Relaxed structures from a DFT study of interstitial Ag in Si3N4 (P63/m)

They can include metastable forms and reference structures, such as a clean host or a free molecule. Learned potentials proposed many of the starting structures, and made any amorphous part.

A periodic cell (AgN48Si36, charge -1), relaxed in r2SCAN:
85
Lattice="3.8028 -6.5866 5.8122 -7.6055 0 5.8122 -3.8028 -6.5866 -5.8122" pbc="T T T"
N -2.788 -8.724 -2.176
N -6.195 -6.378 -2.178
N -2.471 -4.58 -2.179
N -1.021 -10.981 -0.736
Si -3.588 -9.218 -0.716
N -5.178 -8.521 -0.72
N -9.043 -6.786 -0.733
N -1.434 -6.766 -0.732
Si -6.225 -5.435 -0.721
Si -1.63 -5.041 -0.729
N -4.828 -4.411 -0.716
N -1.408 -1.95 -0.74
Si -0.226 -10.486 0.72
N -7.628 -8.755 0.718
N -0.014 -8.775 0.706
N -2.787 -8.728 0.748
Si -6.028 -8.107 0.733
Si -9.008 -7.72 0.722
Si -1.368 -7.708 0.729
N -6.202 -6.375 0.746
N -2.446 -4.589 0.738
Si -4.037 -3.889 0.732
N -3.808 -2.18 0.735
Si -2.221 -1.5 0.721
N -1.263 -6.737 2.133
Si -2.422 -12.017 2.178
Si -5.42 -11.652 2.17
N -3.823 -11.012 2.155
N -1.028 -10.991 2.168
Si -3.597 -9.299 2.183
N -5.232 -8.66 2.16
N -9.038 -6.767 2.174
Si -6.282 -5.396 2.174
Si 1.382 -5.418 2.167
Si -9.238 -5.043 2.185
Si -1.562 -5.019 2.17
N -7.649 -4.353 2.173
N -4.892 -4.324 2.174
N 0.027 -4.349 2.163
Si 0.207 -2.638 2.182
N -1.378 -1.941 2.172
N -6.244 -11.202 3.63
Si -7.819 -10.477 3.627
Si -0.263 -10.434 3.632
N -2.691 -9.029 3.636
N -7.609 -8.762 3.624
N -0.068 -8.723 3.631
Si -5.995 -8.095 3.628
Si 1.529 -8.081 3.627
Si -8.981 -7.714 3.63
Si -1.537 -7.653 3.629
N -6.368 -6.35 3.63
N 1.417 -6.351 3.626
N -2.313 -4.41 3.636
Si -4.016 -3.907 3.629
N -6.618 -2.151 3.63
N -3.822 -2.178 3.634
Si -2.221 -1.52 3.632
Si -5.205 -1.15 3.629
Ag -3.834 -6.578 3.655
Si -5.418 -11.655 5.088
N -3.822 -11.013 5.118
Si -3.596 -9.305 5.082
N -5.222 -8.647 5.098
N -1.293 -6.738 5.128
Si -6.268 -5.397 5.083
Si 1.382 -5.413 5.082
Si -1.565 -5.016 5.09
N -7.646 -4.357 5.095
N -4.884 -4.33 5.089
N 0.024 -4.347 5.103
Si -7.427 -2.644 5.082
N -6.258 -11.204 6.537
N -2.803 -8.737 6.524
Si -6.031 -8.105 6.528
Si -1.38 -7.72 6.533
N -6.182 -6.368 6.518
N 1.431 -6.366 6.533
N -2.449 -4.598 6.527
Si -4.032 -3.887 6.531
N -6.613 -2.137 6.532
Si -3.62 -9.225 7.981
N -5.21 -8.533 7.993
N -1.441 -6.789 7.996
N -4.82 -4.394 7.987

A periodic cell (AgN96Si72, charge -1), relaxed in r2SCAN:
169
Lattice="0 13.1731 0 11.4083 6.5866 0 -3.8028 6.5866 -11.6244" pbc="T T T"
N -2.427 8.547 -10.904
N 1.007 11.003 -10.9
N 3.809 10.978 -10.902
Si -2.211 11.649 -10.9
Si 5.402 11.651 -10.9
Si 2.42 12.009 -10.896
N -2.361 13.376 -10.907
N 5.218 13.37 -10.907
N 1.364 15.119 -10.905
Si -0.209 15.844 -10.899
Si 7.397 15.834 -10.9
N 7.614 17.547 -10.916
N -2.783 17.591 -10.905
N -0.007 17.562 -10.905
N 4.831 17.582 -10.883
Si 1.59 18.218 -10.891
Si -1.383 18.607 -10.898
Si 6.249 18.605 -10.892
N 1.414 19.954 -10.884
N 5.179 21.735 -10.891
Si 3.59 22.438 -10.892
N -0.024 8.796 -9.454
N 2.736 8.824 -9.452
N 6.245 11.217 -9.45
N 3.795 15.318 -9.471
N 6.598 15.319 -9.456
N 2.39 17.675 -9.459
N 6.344 19.582 -9.484
N 7.641 21.971 -9.462
N -1.42 6.384 -9.447
Si -1.612 8.11 -9.437
Si 0.194 10.51 -9.443
N -1.393 11.204 -9.441
N 2.383 12.947 -9.444
Si -2.407 14.323 -9.447
Si 5.193 14.308 -9.445
Si 2.201 14.67 -9.448
N -1.007 15.351 -9.446
Si 4.022 17.027 -9.44
Si 1.349 20.929 -9.445
Si 6.054 21.299 -9.448
Si 7.828 23.683 -9.443
Si -1.361 5.436 -7.989
N 1.254 6.799 -7.989
N -2.452 8.573 -7.989
Si 3.608 9.239 -7.989
N 1 11.005 -7.991
N 3.8 10.97 -7.989
Si 5.396 11.633 -7.989
Si -2.256 11.658 -7.991
Si 2.416 12.001 -7.99
N -2.36 13.389 -7.991
N 5.216 13.362 -7.989
N 1.37 15.113 -7.99
Si -0.201 15.847 -7.99
Si 7.355 15.889 -7.988
N 4.939 17.294 -7.99
N 0.011 17.561 -7.99
N 7.557 17.599 -7.989
Si 1.623 18.233 -7.989
Si 6.093 18.662 -7.989
Ag 3.798 19.743 -8
N 5.305 21.91 -7.989
N 8.633 24.184 -7.989
N -1.422 6.384 -6.532
Si 1.347 7.756 -6.534
Si -1.613 8.111 -6.541
N -0.025 8.797 -6.526
N 2.737 8.82 -6.527
Si 0.193 10.511 -6.539
Si 7.828 10.511 -6.535
N -1.394 11.204 -6.541
N 6.245 11.218 -6.527
N 2.383 12.947 -6.536
Si 5.194 14.307 -6.533
Si 2.201 14.67 -6.534
N 3.795 15.318 -6.509
N 6.598 15.32 -6.52
N -1.007 15.351 -6.535
Si 4.023 17.026 -6.54
N 2.393 17.678 -6.518
N 6.339 19.582 -6.494
Si 9.002 20.91 -6.535
Si 6.054 21.3 -6.532
N 7.641 21.972 -6.518
N -0.007 4.39 -5.075
Si 1.59 5.047 -5.088
Si -1.383 5.436 -5.081
N 1.413 6.783 -5.094
N 5.181 8.563 -5.087
Si 3.591 9.265 -5.086
N 1.007 11.004 -5.082
N 3.81 10.978 -5.076
N 8.626 11.004 -5.073
Si 5.403 11.651 -5.077
Si 2.421 12.009 -5.084
N 5.218 13.37 -5.07
N 1.365 15.119 -5.077
N 8.979 15.135 -5.074
Si -0.209 15.844 -5.082
Si 7.395 15.835 -5.077
N 7.613 17.547 -5.062
N 4.831 17.579 -5.096
Si 9.198 18.235 -5.082
Si 6.248 18.603 -5.087
N 9.047 19.962 -5.076
N -1.02 2.179 -3.626
N 2.432 4.613 -3.632
N 6.196 6.374 -3.624
Si 1.39 7.732 -3.637
Si 6.014 8.097 -3.635
N 0.008 8.775 -3.631
N 2.79 8.756 -3.632
N 7.608 8.774 -3.63
Si 0.211 10.494 -3.631
Si 7.819 10.491 -3.627
N 6.235 11.196 -3.623
N 2.4 12.961 -3.63
N 10.003 12.966 -3.626
Si 5.184 14.323 -3.625
Si 2.213 14.686 -3.631
Si 9.822 14.689 -3.629
N 6.588 15.339 -3.62
N 3.804 15.367 -3.627
Si 4.021 17.086 -3.639
N 10.035 17.78 -3.627
Si 8.994 20.91 -3.631
Si -0.206 2.672 -2.178
N 0.003 4.388 -2.181
Si 1.595 5.061 -2.181
Si 6.227 5.425 -2.177
N 1.418 6.787 -2.182
N 5.179 8.549 -2.18
Si 3.597 9.257 -2.181
N 1.022 10.992 -2.178
N 3.808 10.973 -2.179
N 8.626 10.994 -2.174
Si 5.399 11.649 -2.173
Si 2.426 12.012 -2.179
Si 10.029 12.013 -2.178
N 5.216 13.373 -2.171
N 1.379 15.138 -2.177
N 8.984 15.137 -2.176
Si 7.399 15.841 -2.174
N 4.824 17.579 -2.18
N 7.608 17.558 -2.172
Si 9.199 18.234 -2.178
N 9.017 19.959 -2.178
Si 4.014 3.907 -0.727
N 2.43 4.606 -0.731
N 6.201 6.374 -0.726
Si 1.389 7.736 -0.728
Si 8.988 7.738 -0.726
Si 6.015 8.098 -0.726
N 0.002 8.772 -0.728
N 2.784 8.766 -0.732
N 7.607 8.781 -0.728
N 10.391 8.754 -0.731
Si 0.213 10.49 -0.726
Si 7.824 10.5 -0.714
N 6.235 11.2 -0.723
N 2.398 12.964 -0.73
N 10 12.961 -0.73
Si 5.191 14.318 -0.716
Si 2.217 14.688 -0.725
Si 9.815 14.684 -0.72
N 6.593 15.34 -0.723
N 3.81 15.361 -0.724
N 10.038 17.782 -0.729

A periodic cell (AgN48Si36, charge +1), relaxed in HSE06:
85
Lattice="3.8028 -6.5866 5.8122 -7.6055 0 5.8122 -3.8028 -6.5866 -5.8122" pbc="T T T"
N -2.789 -8.763 -2.191
N -6.213 -6.383 -2.192
N -2.44 -4.605 -2.19
N -1.043 -10.981 -0.743
Si -3.602 -9.252 -0.737
N -5.184 -8.553 -0.738
N -9.009 -6.784 -0.743
N -1.426 -6.786 -0.735
Si -6.23 -5.434 -0.738
Si -1.609 -5.066 -0.737
N -4.833 -4.414 -0.736
N -1.392 -1.986 -0.744
Si -0.224 -10.491 0.718
N -7.616 -8.777 0.712
N -2.794 -8.76 0.716
N -0.015 -8.778 0.712
Si -6.023 -8.103 0.712
Si -8.994 -7.738 0.719
Si -1.396 -7.737 0.715
N -6.208 -6.381 0.714
N -2.44 -4.61 0.715
Si -4.026 -3.912 0.714
N -3.814 -2.195 0.712
Si -2.225 -1.521 0.717
Si -2.43 -12.021 2.169
Si -5.386 -11.638 2.153
N -3.805 -10.97 2.168
N -1.03 -11.004 2.163
Si -3.604 -9.251 2.166
N -5.195 -8.564 2.165
N -9.036 -6.786 2.165
N -1.413 -6.788 2.167
Si -6.23 -5.434 2.164
Si 1.349 -5.417 2.152
Si -9.215 -5.065 2.17
Si -1.61 -5.067 2.166
N -7.617 -4.399 2.169
N -4.838 -4.401 2.167
N -0.02 -4.383 2.168
Si -7.407 -2.696 2.153
Si 0.202 -2.667 2.169
N -1.379 -1.963 2.162
N -6.256 -11.203 3.621
Si -0.233 -10.514 3.621
Si -7.85 -10.431 3.618
N -2.806 -8.75 3.62
N -0.044 -8.795 3.618
N -7.615 -8.744 3.618
Si 1.534 -8.154 3.618
Si -6.014 -8.091 3.617
Si -9.009 -7.721 3.622
Si -1.41 -7.735 3.619
N -6.194 -6.374 3.618
N 1.408 -6.39 3.619
N -2.442 -4.627 3.62
Si -4.019 -3.925 3.618
N -6.593 -2.16 3.62
N -3.786 -2.212 3.618
Si -2.203 -1.518 3.62
Si -5.13 -1.166 3.619
Si -5.381 -11.633 5.088
N -3.802 -10.966 5.073
Si -3.604 -9.249 5.071
N -5.195 -8.562 5.072
N -1.413 -6.79 5.074
Si -6.228 -5.435 5.07
Si 1.343 -5.416 5.086
Si -1.613 -5.068 5.072
N -7.615 -4.403 5.073
N -4.837 -4.401 5.072
N -0.025 -4.383 5.073
Si -7.404 -2.701 5.087
N -6.244 -11.2 6.523
N -2.8 -8.75 6.529
Si -6.031 -8.108 6.521
Si -1.387 -7.741 6.522
N -6.197 -6.38 6.528
N 1.4 -6.38 6.521
N -2.447 -4.622 6.529
Si -4.027 -3.902 6.521
N -6.598 -2.171 6.522
N -5.197 -8.573 7.981
N -1.402 -6.787 7.982
N -4.845 -4.392 7.981
Ag -3.814 -6.583 9.489

A periodic cell (AgN48Si36, net moment 1 μB), relaxed in HSE06:
85
Lattice="3.8028 -6.5866 5.8122 -7.6055 0 5.8122 -3.8028 -6.5866 -5.8122" pbc="T T T"
N -2.791 -8.755 -2.193
N -6.184 -6.382 -2.194
N -2.432 -4.629 -2.194
N -1.064 -10.949 -0.738
Si -3.593 -9.256 -0.738
N -5.176 -8.555 -0.739
N -8.947 -6.78 -0.736
N -1.414 -6.795 -0.739
Si -6.217 -5.437 -0.739
Si -1.597 -5.074 -0.738
N -4.818 -4.416 -0.739
N -1.397 -2.037 -0.738
Si -0.218 -10.492 0.71
N -7.6 -8.785 0.713
N -2.786 -8.754 0.714
N -0.002 -8.78 0.713
Si -6.009 -8.109 0.713
Si -8.975 -7.741 0.711
Si -1.383 -7.739 0.714
N -6.186 -6.386 0.713
N -2.435 -4.625 0.713
Si -4.016 -3.918 0.713
N -3.807 -2.201 0.713
Si -2.215 -1.533 0.711
Si -2.411 -12.027 2.163
Si -5.367 -11.63 2.164
N -3.779 -10.971 2.16
N -1.012 -11.005 2.162
Si -3.585 -9.254 2.168
N -5.171 -8.556 2.165
N -9.022 -6.797 2.163
N -1.416 -6.791 2.165
Si -6.219 -5.445 2.167
Si 1.345 -5.422 2.163
Si -9.207 -5.075 2.163
Si -1.604 -5.068 2.168
N -7.61 -4.419 2.16
N -4.821 -4.419 2.164
N -0.02 -4.376 2.16
Si -7.387 -2.713 2.163
Si 0.211 -2.664 2.163
N -1.374 -1.965 2.162
N -6.17 -11.09 3.621
Si -7.828 -10.475 3.62
Si -0.213 -10.51 3.619
N -7.607 -8.766 3.619
N -2.784 -8.755 3.623
N -0.015 -8.795 3.619
Si -6.008 -8.114 3.62
Si 1.574 -8.132 3.619
Si -8.992 -7.737 3.62
Si -1.379 -7.736 3.62
N -6.188 -6.388 3.622
N 1.28 -6.388 3.62
N -2.437 -4.623 3.623
Si -4.021 -3.915 3.62
N -6.518 -2.288 3.62
N -3.786 -2.205 3.619
Si -2.202 -1.52 3.619
Si -5.156 -1.16 3.62
Si -5.368 -11.631 5.078
N -3.781 -10.967 5.082
Si -3.584 -9.251 5.077
N -5.171 -8.551 5.078
N -1.42 -6.793 5.079
Si -6.218 -5.447 5.077
Si 1.347 -5.423 5.077
Si -1.607 -5.068 5.077
N -7.605 -4.417 5.082
N -4.818 -4.423 5.078
N -0.022 -4.381 5.082
Si -7.388 -2.711 5.077
N -6.239 -11.21 6.516
N -2.782 -8.757 6.538
Si -6.014 -8.117 6.529
Si -1.374 -7.739 6.53
N -6.191 -6.389 6.537
N 1.419 -6.388 6.515
N -2.436 -4.62 6.538
Si -4.021 -3.91 6.529
N -6.588 -2.167 6.516
N -5.195 -8.617 7.978
N -1.35 -6.779 7.979
N -4.863 -4.371 7.978
Ag -3.803 -6.588 9.453

A periodic cell (AgN48Si36, charge -1), relaxed in HSE06:
85
Lattice="3.8028 -6.5866 5.8122 -7.6055 0 5.8122 -3.8028 -6.5866 -5.8122" pbc="T T T"
N -2.676 -8.956 -2.201
N -6.44 -6.377 -2.201
N -2.281 -4.416 -2.2
Si -4.007 -3.99 -2.195
Ag -3.791 -6.593 -2.141
N -1.004 -11.027 -0.74
Si -3.579 -9.302 -0.747
N -5.214 -8.685 -0.728
N -9.032 -6.797 -0.734
N -1.274 -6.778 -0.73
Si -6.25 -5.425 -0.75
Si -1.553 -5.049 -0.749
N -4.906 -4.307 -0.719
N -1.35 -1.959 -0.735
Si -0.217 -10.502 0.715
N -7.605 -8.796 0.709
N 0.019 -8.792 0.704
N -2.779 -8.748 0.691
Si -6.012 -8.131 0.702
Si -8.97 -7.74 0.717
Si -1.353 -7.747 0.701
N -6.171 -6.396 0.691
N -2.433 -4.636 0.692
Si -4.017 -3.902 0.703
N -3.794 -2.192 0.712
Si -2.198 -1.537 0.716
N -3.823 -10.961 2.141
N -1.091 -10.921 2.141
Si -6.196 -5.444 2.15
N -7.561 -4.388 2.142
N 0.004 -4.434 2.146
N -1.393 -2.074 2.148
Si -2.456 -12.011 2.162
Si -5.403 -11.658 2.164
Si -3.587 -9.251 2.15
N -5.177 -8.557 2.159
N -8.909 -6.776 2.151
N -1.4 -6.814 2.16
Si 1.395 -5.461 2.165
Si -1.595 -5.09 2.152
Si -9.155 -5.044 2.162
N -4.8 -4.416 2.161
Si -7.373 -2.669 2.166
Si 0.228 -2.725 2.16
N -6.243 -11.206 3.615
Si -7.832 -10.491 3.613
N -7.604 -8.781 3.61
N 0.003 -8.82 3.61
N -2.797 -8.75 3.609
Si 1.594 -8.157 3.614
Si -6.015 -8.11 3.611
Si -1.365 -7.771 3.612
Si -9.001 -7.728 3.617
N -6.161 -6.382 3.608
N 1.422 -6.416 3.614
N -2.423 -4.651 3.61
Si -3.991 -3.91 3.612
N -6.558 -2.168 3.616
N -3.774 -2.2 3.613
Si -2.163 -1.5 3.615
Si -5.141 -1.147 3.614
Si -5.409 -11.658 5.07
N -3.825 -10.971 5.084
Si -3.584 -9.263 5.067
N -5.17 -8.562 5.059
N -1.398 -6.806 5.058
Si 1.398 -5.465 5.067
Si -6.206 -5.44 5.065
Si -1.585 -5.083 5.066
N -7.567 -4.382 5.085
N -4.806 -4.417 5.059
N 0.013 -4.429 5.08
Si -7.371 -2.665 5.068
N -6.231 -11.208 6.535
N -2.787 -8.744 6.52
Si -5.997 -8.116 6.513
Si -1.375 -7.743 6.513
N -6.161 -6.392 6.517
N 1.418 -6.395 6.535
N -2.434 -4.646 6.518
Si -4.009 -3.926 6.514
N -6.571 -2.179 6.534
N -5.155 -8.554 7.964
N -1.42 -6.795 7.964
N -4.811 -4.436 7.965

A periodic cell (AgN48Si36, charge -2, net moment 1 μB), relaxed in HSE06:
85
Lattice="3.8028 -6.5866 5.8122 -7.6055 0 5.8122 -3.8028 -6.5866 -5.8122" pbc="T T T"
N -6.179 -6.38 -2.154
N -2.416 -4.627 -2.152
N -2.78 -8.702 -2.148
Si -1.365 -7.718 -2.079
N -1.002 -10.989 -0.708
Si -3.577 -9.314 -0.732
N -5.16 -8.562 -0.712
N -8.999 -6.798 -0.725
Si -6.21 -5.442 -0.704
Si -1.563 -5.078 -0.692
N -4.796 -4.438 -0.698
N -1.351 -1.988 -0.708
N -1.419 -6.798 -0.611
Si -0.215 -10.459 0.742
N -2.74 -8.942 0.694
N -7.597 -8.8 0.737
N 0.016 -8.767 0.746
Si -6.003 -8.15 0.74
Si -8.951 -7.728 0.749
N -2.358 -4.483 0.725
Si -3.983 -3.879 0.725
N -3.808 -2.168 0.725
Si -2.204 -1.517 0.727
N -6.183 -6.405 0.751
Si -1.418 -7.714 1.009
Si -2.403 -12.029 2.195
Si -5.405 -11.676 2.178
N -3.81 -11.037 2.197
N -0.998 -11.018 2.2
Si -3.527 -9.328 2.191
N -5.172 -8.628 2.194
N -8.982 -6.793 2.223
Ag -3.587 -6.625 2.183
N -0.562 -6.492 2.199
Si 1.14 -5.547 2.192
Si -6.232 -5.432 2.194
Si -9.201 -5.071 2.204
Si -1.515 -5.018 2.19
N -7.601 -4.397 2.203
N -4.823 -4.375 2.188
N 0.028 -4.217 2.177
Si -7.392 -2.675 2.194
Si 0.245 -2.563 2.193
N -1.358 -1.893 2.189
Si -1.414 -7.73 3.379
N -6.239 -11.223 3.639
Si -7.852 -10.525 3.612
N -6.161 -6.401 3.632
Si -3.982 -3.872 3.648
N -6.576 -2.181 3.646
N -3.793 -2.164 3.629
Si -2.191 -1.514 3.649
Si -5.186 -1.148 3.622
Si -0.201 -10.477 3.651
N -2.738 -8.951 3.689
N -7.608 -8.792 3.651
N 0.017 -8.781 3.655
Si -6.013 -8.152 3.652
Si 1.598 -8.111 3.654
N 1.556 -6.393 3.693
N -2.371 -4.493 3.651
N -1.478 -6.826 5
Si -5.409 -11.665 5.102
N -3.809 -11.029 5.146
Si -3.587 -9.317 5.106
N -5.169 -8.601 5.092
Si -6.173 -5.441 5.093
Si 1.42 -5.442 5.097
Si -1.589 -5.104 5.07
N -7.563 -4.405 5.092
N -4.8 -4.384 5.076
N 0.005 -4.444 5.057
Si -7.375 -2.682 5.108
Si -6.008 -8.111 6.545
Si -1.407 -7.735 6.47
N -6.05 -6.389 6.496
N -2.427 -4.633 6.536
N -6.572 -2.103 6.535
N -6.24 -11.222 6.56
N -2.781 -8.794 6.551
N 1.429 -6.383 6.554
Si -4.035 -3.948 6.583
N -5.165 -8.571 8.005
N -1.441 -6.814 7.965
N -4.876 -4.439 7.999

A periodic cell (AgN48Si36, charge -3), relaxed in HSE06:
85
Lattice="3.8028 -6.5866 5.8122 -7.6055 0 5.8122 -3.8028 -6.5866 -5.8122" pbc="T T T"
N -2.756 -8.831 -2.155
N -7.083 -6.689 -2.173
N -2.418 -4.52 -2.162
Ag -3.99 -6.528 -2.125
Si -6.186 -5.381 -1.053
N -1.013 -10.95 -0.708
Si -3.624 -9.285 -0.694
N -5.256 -8.722 -0.674
N -1.405 -6.754 -0.722
Si -1.599 -5.009 -0.708
N -1.369 -1.932 -0.69
N -9.17 -6.776 -0.647
N -4.843 -4.197 -0.644
N -6.187 -6.35 0.63
Si -0.201 -10.428 0.732
N -2.807 -8.715 0.727
N 0.018 -8.714 0.689
Si -6.042 -8.065 0.712
Si -1.388 -7.721 0.73
N -2.436 -4.606 0.748
N -7.646 -8.754 0.757
Si -9.033 -7.717 0.754
Si -4.01 -3.836 0.771
N -3.798 -2.119 0.795
Si -2.203 -1.452 0.789
N -1.041 -10.782 2.139
Si -6.231 -5.436 2.092
Si -5.407 -11.642 2.192
N -3.851 -10.94 2.166
Si -3.614 -9.254 2.188
N -5.193 -8.507 2.184
N -9.042 -6.757 2.216
N -1.417 -6.786 2.181
Si 1.391 -5.425 2.228
Si -1.603 -5.064 2.197
Si -9.191 -5.005 2.192
N -4.813 -4.454 2.183
N -7.596 -4.363 2.195
N -0.003 -4.417 2.216
Si 0.18 -2.706 2.2
Si -7.351 -2.631 2.234
N -1.433 -2.113 2.182
Si -2.398 -11.944 2.534
Si -7.819 -10.48 3.648
N -7.606 -8.76 3.64
N -2.806 -8.724 3.641
N 0.011 -8.709 3.646
Si -6.013 -8.072 3.637
Si -8.986 -7.734 3.65
Si -1.394 -7.72 3.649
N -6.229 -6.353 3.617
N -6.247 -11.175 3.653
Si -0.284 -10.428 3.654
Si 1.603 -8.07 3.67
N 1.448 -6.344 3.696
N -2.442 -4.701 3.654
Si -4.034 -4.006 3.653
N -3.798 -2.363 3.672
N -6.525 -2.14 3.66
Si -2.245 -1.502 3.659
Si -4.896 -1.02 3.654
Si -5.396 -11.643 5.11
N -3.84 -10.958 5.115
Si -3.594 -9.279 5.102
N -5.168 -8.503 5.095
N -1.423 -6.782 5.103
Si -6.257 -5.423 5.093
Si -1.594 -5.058 5.118
N -4.832 -4.468 5.119
N -7.612 -4.355 5.111
N 0.01 -4.412 5.119
Si -7.367 -2.619 5.077
Si 1.416 -5.425 5.204
N -2.46 -4.603 6.55
Si -4.028 -3.889 6.545
N -6.231 -11.146 6.562
N -2.801 -8.753 6.55
Si -5.994 -8.072 6.556
Si -1.415 -7.718 6.563
N -6.208 -6.355 6.57
N -6.6 -2.194 6.586
N 1.487 -6.321 6.671
N -5.163 -8.52 8.019
N -1.567 -6.772 7.963
N -4.826 -4.392 8.007

A periodic cell (AgN48Si36, charge +3), relaxed in HSE06:
85
Lattice="3.8028 -6.5866 5.8122 -7.6055 0 5.8122 -3.8028 -6.5866 -5.8122" pbc="T T T"
N -2.86 -8.873 -2.202
Si -1.526 -7.889 -2.193
N -6.16 -6.378 -2.196
N -2.496 -4.554 -2.194
N -1.063 -10.966 -0.762
N -1.555 -6.801 -0.755
Si -6.201 -5.445 -0.754
Si -3.632 -9.325 -0.72
N -5.187 -8.594 -0.747
N -9.048 -6.794 -0.741
Si -1.783 -5.023 -0.671
N -4.848 -4.365 -0.733
N -1.391 -2.018 -0.742
Si -0.291 -10.46 0.686
N -2.794 -8.793 0.706
N -0.02 -8.754 0.7
N -7.599 -8.74 0.749
Si -5.985 -8.143 0.707
Si -8.996 -7.762 0.679
Si -1.414 -7.762 0.748
N -6.086 -6.41 0.692
Si -4.045 -3.813 0.699
N -3.811 -2.135 0.694
Si -2.21 -1.506 0.711
N -2.49 -4.577 0.766
Si -5.956 -5.479 2.088
Si -9.397 -5.022 2.092
N -7.592 -4.476 2.078
N -0.011 -4.441 2.086
Si 0.162 -2.722 2.136
Si -2.418 -12.031 2.16
Si -5.401 -11.652 2.171
N -3.803 -11.009 2.19
N -1.05 -10.965 2.152
Si -3.583 -9.302 2.173
N -5.18 -8.631 2.155
N -9.16 -6.803 2.179
N -1.463 -6.794 2.167
Si 1.409 -5.449 2.184
Si -1.62 -5.08 2.188
N -4.788 -4.3 2.172
Si -7.391 -2.659 2.175
N -1.389 -1.991 2.154
N -6.236 -11.178 3.616
Si -7.826 -10.498 3.623
Si -0.297 -10.43 3.608
N -2.796 -8.791 3.631
N -7.629 -8.746 3.625
N -0.032 -8.741 3.612
Si -5.955 -8.195 3.623
Si 1.572 -8.122 3.623
Si -1.425 -7.727 3.633
N -5.761 -6.413 3.626
N 1.429 -6.396 3.619
Ag -7.813 -5.867 3.62
N -2.422 -4.601 3.629
Si -3.962 -3.845 3.632
N -6.578 -2.223 3.623
N -3.792 -2.151 3.625
Si -2.193 -1.512 3.616
Si -5.186 -1.148 3.612
Si -5.418 -11.657 5.051
N -3.807 -11.017 5.143
Si -3.582 -9.294 5.087
N -5.19 -8.646 5.095
N -1.475 -6.79 5.08
Si 1.377 -5.449 5.069
Si -1.618 -5.075 5.089
N -0.019 -4.438 5.074
N -4.758 -4.318 5.101
Si -7.401 -2.649 5.064
Si -5.946 -5.481 5.166
N -7.584 -4.469 5.16
N -6.309 -11.176 6.465
N -2.785 -8.792 6.542
Si -6.008 -8.164 6.538
Si -1.406 -7.717 6.531
N 1.44 -6.379 6.52
N -2.423 -4.594 6.542
N -6.593 -2.204 6.522
N -6.092 -6.426 6.556
Si -3.975 -3.865 6.573
N -5.198 -8.639 7.996
N -1.451 -6.789 7.986
N -4.833 -4.381 7.983

A periodic cell (AgN48Si36, charge +2, net moment 1 μB), relaxed in HSE06:
85
Lattice="3.8028 -6.5866 5.8122 -7.6055 0 5.8122 -3.8028 -6.5866 -5.8122" pbc="T T T"
N -2.868 -8.888 -2.197
Si -1.552 -7.878 -2.191
N -6.155 -6.376 -2.193
N -2.464 -4.55 -2.194
N -1.054 -10.972 -0.753
Si -6.199 -5.436 -0.753
Si -3.642 -9.331 -0.714
N -5.194 -8.59 -0.741
N -9.057 -6.791 -0.74
N -1.611 -6.818 -0.736
Si -1.727 -5.039 -0.691
N -4.834 -4.37 -0.738
N -1.386 -2.004 -0.744
Si -0.271 -10.462 0.693
N -2.804 -8.813 0.716
N -0.029 -8.75 0.702
Si -5.999 -8.128 0.712
Si -9.028 -7.758 0.688
Si -1.438 -7.763 0.741
N -6.09 -6.393 0.699
N -2.463 -4.573 0.748
Si -4.021 -3.822 0.691
N -3.806 -2.136 0.689
Si -2.207 -1.504 0.709
N -7.611 -8.729 0.751
Si -5.984 -5.443 2.095
Si -9.348 -5.035 2.109
N -7.587 -4.45 2.089
N -0.015 -4.447 2.109
Si 0.158 -2.735 2.136
Si -2.415 -12.027 2.163
Si -5.401 -11.652 2.172
N -3.803 -11.011 2.193
N -1.038 -10.971 2.157
Si -3.591 -9.307 2.178
N -5.19 -8.637 2.153
N -9.22 -6.816 2.161
N -1.473 -6.798 2.168
Si 1.401 -5.444 2.183
Si -1.618 -5.081 2.182
N -4.78 -4.291 2.161
Si -7.395 -2.662 2.171
N -1.389 -1.989 2.156
N -6.236 -11.181 3.618
Si -7.825 -10.495 3.626
Si -0.267 -10.443 3.608
N -2.801 -8.788 3.632
N -7.637 -8.749 3.627
N -0.028 -8.747 3.61
Si -5.953 -8.186 3.624
Si 1.575 -8.117 3.622
Si -1.424 -7.734 3.629
N -5.696 -6.402 3.625
N 1.426 -6.392 3.621
Ag -7.753 -6.018 3.61
N -2.426 -4.603 3.628
Si -3.965 -3.843 3.629
N -6.581 -2.212 3.619
N -3.792 -2.146 3.624
Si -2.193 -1.509 3.617
Si -5.192 -1.146 3.615
Si -5.411 -11.65 5.058
N -3.802 -11.013 5.125
Si -3.587 -9.294 5.088
N -5.195 -8.646 5.097
N -1.47 -6.793 5.077
Si 1.375 -5.444 5.072
Si -1.62 -5.078 5.087
N -7.581 -4.451 5.131
N -0.024 -4.442 5.086
N -4.764 -4.304 5.101
Si -7.403 -2.669 5.06
Si -5.982 -5.446 5.154
N -6.284 -11.164 6.48
N -2.787 -8.783 6.537
Si -6.017 -8.15 6.536
Si -1.404 -7.723 6.528
N -6.101 -6.41 6.545
N 1.439 -6.377 6.524
N -2.43 -4.596 6.541
N -6.603 -2.22 6.518
Si -3.982 -3.856 6.572
N -5.196 -8.614 7.991
N -1.448 -6.79 7.984
N -4.833 -4.382 7.985
